Relaxed structures: MoPt2

Films of MoPt2 with (001) faces were cut to different thicknesses. Each has the bulk's composition, and bare surfaces. The in-plane lattice was held at the bulk's, and all atoms relaxed.

MoPt2 (Immm), relaxed in PBE (VASP):
{"group": "Immm", "cell": {"a": 2.78, "b": 3.973, "c": 8.357}, "sites": [["Mo", "2a", 0, 0, 0], ["Pt", "4i", 0, 0, 0.3367]]}

The (001) surface of MoPt2 (Immm), 4.2 Å film, relaxed in PBE (VASP):
3
Lattice="3.973 0 0 0 2.7796 0 0 0 15.7289" pbc="T T F"
Pt 0 0 6.479
Mo 1.987 1.39 7.864
Pt 0 0 9.25

The (001) surface of MoPt2 (Immm), 8.4 Å film, relaxed in PBE (VASP):
6
Lattice="3.973 0 0 0 2.7796 0 0 0 19.9072" pbc="T T F"
Pt 0 0 6.559
Mo 1.987 1.39 7.887
Pt 0 0 9.255
Pt 1.987 1.39 10.652
Mo 0 0 12.02
Pt 1.987 1.39 13.348

The (001) surface of MoPt2 (Immm), 12.5 Å film, relaxed in PBE (VASP):
9
Lattice="3.973 0 0 0 2.7796 0 0 0 24.0855" pbc="T T F"
Pt 0 0 6.555
Mo 1.987 1.39 7.866
Pt 0 0 9.263
Pt 1.987 1.39 10.681
Mo 0 0 12.043
Pt 1.987 1.39 13.405
Pt 0 0 14.823
Mo 1.987 1.39 16.22
Pt 0 0 17.53

The (001) surface of MoPt2 (Immm), 16.7 Å film, relaxed in PBE (VASP):
12
Lattice="3.973 0 0 0 2.7796 0 0 0 28.2637" pbc="T T F"
Pt 0 0 6.562
Mo 1.987 1.39 7.869
Pt 0 0 9.263
Pt 1.987 1.39 10.681
Mo 0 0 12.031
Pt 1.987 1.39 13.403
Pt 0 0 14.861
Mo 1.987 1.39 16.233
Pt 0 0 17.583
Pt 1.987 1.39 19
Mo 0 0 20.394
Pt 1.987 1.39 21.701
